Relaxed structures: TiNbCo4

One point defect at a time was put into TiNbCo4: Ti vacancy; Nb-on-Ti antisite; Nb vacancy. The perfect cell has 24 atoms. Its lattice was held, and the atoms relaxed.

A neutral Ti vacancy in TiNbCo4 (F-43m), 24-atom cell, spin-polarized, relaxed in PBEsol (Quantum ESPRESSO):
{"group": "P-43m", "cell": {"a": 6.599}, "sites": [["Co", "4e", 0.124, 0.124, 0.876], ["Co", "12i", 0.1228, 0.3717, 0.6283], ["Nb", "4e", 0.272, 0.272, 0.272], ["Ti", "3d", 0, 0, 0.5]]}

A neutral Nb-on-Ti antisite in TiNbCo4 (F-43m), 24-atom cell, spin-polarized, relaxed in PBEsol (Quantum ESPRESSO):
{"group": "P-43m", "cell": {"a": 6.599}, "sites": [["Co", "4e", 0.1256, 0.1256, 0.8744], ["Co", "12i", 0.1248, 0.3743, 0.6257], ["Nb", "1b", 0.5, 0.5, 0.5], ["Nb", "4e", 0.248, 0.248, 0.248], ["Ti", "3d", 0, 0, 0.5]]}
